Crystal record: AuGaBr4 (C2/m)

This crystal was built from AuInBr4 (C2/m; itself made from CdCl2 by substitution) by replacing In by Ga.

How was it computed?
Structure relaxed by PBE+D3(BJ) in the program VASP. Also run on that structure: G0W0@PBE (ABINIT). Relaxed separately: the machine-learned potential PET-OMat-S+D3(BJ).

Computing times, on virtual CPUs of a shared server
Method | k-points | One run
PBE+D3(BJ) (VASP) | 7×7×4 | not given
r2SCAN (GPAW) | 7×7×4 | 6.9 min on 4 CPUs
HSEsol (VASP) | 4×4×2 | not given
G0W0@PBE (ABINIT) | 3×3×2 | not given
PET-OMat-S+D3(BJ) | n/a | under 1 s on 1 CPU
One run is the wall time to compute the 6-atom cell from scratch, at fixed geometry with those k-points, plus any analysis of its bands, orbitals and charges, which differs between methods.

The cell's proportions changed by 29% as it relaxed. A machine-learned potential finds that this structure, once disturbed, distorts and gains at least 75 meV per atom. The G0W0@PBE gap is rough, as its k-mesh is coarse. The formation energy's elemental references include the Br2 molecule.

Where are the atoms?
The crystal is monoclinic (C2/m). Its primitive cell in fractional coordinates:
a, b, c = 6.887, 6.887, 7.244 Å; α, β, γ = 112.37°, 112.37°, 33.08°
Br 0.8447 0.8447 0.6966
Br 0.6034 0.6034 0.8636
Br 0.3966 0.3966 0.1364
Br 0.1553 0.1553 0.3034
Ga 0 0 0
Au 0.5 0.5 0.5

What does the calculation predict?
Property | PBE+D3(BJ) | G0W0@PBE | PET-OMat-S+D3(BJ)
Band gap (eV) | 1.61 | 3.01 | n/a
Formation energy (eV/atom) | −0.633 | n/a | −0.688
Volume per atom (Å³) | 28.69 | n/a | 28.76
Bulk modulus (GPa) | 14 | n/a | 14

In PBE+D3(BJ) the gap is indirect; the valence edge is mainly Br p and Au d; the conduction edge is mainly Br p and Ga s. In GPAW, PBE+D3(BJ) gives a band gap of 1.44 eV. Local-orbital LDA in the program SIESTA disagrees on the volume per atom, giving 25.14 Å³.

What is known of its stability?
At 0 K, PBE+D3(BJ) finds it unstable, with imaginary vibration at the zone centre (down to 72i cm⁻¹), though local-orbital LDA in the program SIESTA finds no imaginary vibration at the zone centre.